Computed properties of InAg4Sn (C2/m)

This crystal was modelled from PdAg4Sn (C2/m) by replacing Pd by Au, then replacing Au by In.

We optimised the atoms and lattice with plane-wave r2SCAN in our DFT code, keeping the symmetry. For comparison we relaxed it with PBEsol (our DFT code), the machine-learned potential PET-OMat-S and GAM (VASP).

Computing times, on virtual CPUs of a shared AMD EPYC server
Method | k-points | One run
r2SCAN (our DFT code) | 9×9×6 | 91 s on 1 CPU
PBEsol (our DFT code) | 9×9×6 | 61 s on 1 CPU
GAM (VASP) | 9×9×6 | not given
r2SCAN (our DFT code, second run) | 9×9×6 | 51 s on 1 CPU
PET-OMat-S | n/a | under 1 s on 1 CPU
One run is the wall time to compute the 6-atom cell from scratch, at fixed geometry with those k-points, plus any analysis of its bands, orbitals and charges, which differs between methods.

The cell's proportions changed by 27% as it relaxed. GAM is a nonseparable gradient functional of the Minnesota family, made for molecules, including those with transition metals. The density of states is a broadened average over interpolated bands, and can be 20% or more from the value at the Fermi level itself.

Property | r2SCAN | PBEsol | PET-OMat-S | GAM
Formation energy (eV/atom) | 0.024 | −0.029 | −0.024 | −0.046
Volume per atom (Å³) | 19.51 | 18.83 | 20.08 | 20.95
Bulk modulus (GPa) | n/a | n/a | 69 | n/a
Density of states at E_F (states/eV per atom) | 0.28 | 0.29 | n/a | 0.28
Highest phonon at Γ (cm⁻¹) | 146 | 155 | 138 | n/a

It has no band gap in r2SCAN.

At 0 K, r2SCAN finds no imaginary vibration at the zone centre, though PBEsol finds almost no stiffness against one strain. In r2SCAN it is unstable against its elements.

The crystal is monoclinic (C2/m). Its primitive cell in extended XYZ format, in Å:
6
Lattice="4.7429 -1.9484 -0.1785 4.7429 1.9484 -0.1785 -2.1179 0 6.412" pbc="T T T"
In 0 0 0
Ag 2.797 0 0.896
Ag 4.571 0 5.16
Ag 1.692 0 4.179
Ag 5.676 0 1.876
Sn -1.059 0 3.206